Computed properties of Sc3Cu2Ga9 (Immm)

The starting structure is a calculated one from the Alexandria database (agm005633487).

How was it computed?
Our DFT code relaxed the cell in r2SCAN, with our DFT code's soft PAW datasets, plane waves to 500 eV, Gaussian smearing of 0.1 eV. A copy was also relaxed with PBEsol (our DFT code), the machine-learned potential PET-OMAD-S and the hybrid HISS (our DFT code).

Computing times, on virtual CPUs of a shared AMD EPYC server
Method | k-points | One run
r2SCAN (our DFT code) | 9×5×5 | 78 s on 2 CPUs
PBEsol (our DFT code) | 9×5×5 | 79 s on 1 CPU
r2SCAN (our DFT code, second run) | 9×5×5 | 83 s on 1 CPU
TM (VASP) | 9×5×5 | not given
HISS (our DFT code) | 9×5×5 | 65 s on 12 CPUs
HSE06 (our DFT code) | 9×5×5 | 60 s on 12 CPUs
PET-OMAD-S | n/a | under 1 s on 1 CPU
One run is the wall time to compute the 14-atom cell from scratch, at fixed geometry with those k-points, plus any analysis of its bands, orbitals and charges, which differs between methods.

HISS tends to make a metal's bands too wide and its moments too large, so a GGA is often nearer to measurement. HISS is a doubly range-separated hybrid on PBE, with exact exchange only at middle range. The density of states is a broadened average over interpolated bands, and can be 20% or more from the value at the Fermi level itself.

Where are the atoms?
data_Sc3Cu2Ga9
_symmetry_space_group_name_H-M 'Immm'
_symmetry_Int_Tables_number 71
_cell_length_a 4.015
_cell_length_b 9.753
_cell_length_c 11.723
_cell_angle_alpha 90
_cell_angle_beta 90
_cell_angle_gamma 90
loop_
_atom_site_label
_atom_site_fract_x
_atom_site_fract_y
_atom_site_fract_z
Sc1 0 0 0
Sc2 0 0 0.3163
Cu1 0 0.2074 0.5
Ga1 0 0.5 0
Ga2 0 0.2828 0.1337
Ga3 0 0.3747 0.3426

What does the calculation predict?
Property | Method and value
Formation energy (eV/atom) | r2SCAN gives −0.448, PBEsol gives −0.450, PET-OMAD-S gives −0.452
Bulk modulus (GPa) | PBEsol gives 94, PET-OMAD-S gives 87
Density of states within 0.4 eV of E_F (states/eV per atom) | r2SCAN gives 0.32, PBEsol gives 0.34, HISS gives 0.27
Shear modulus (GPa) | PBEsol gives 49, PET-OMAD-S gives 44

What is known of its stability?
At 0 K, PBEsol finds no imaginary vibration at the zone centre.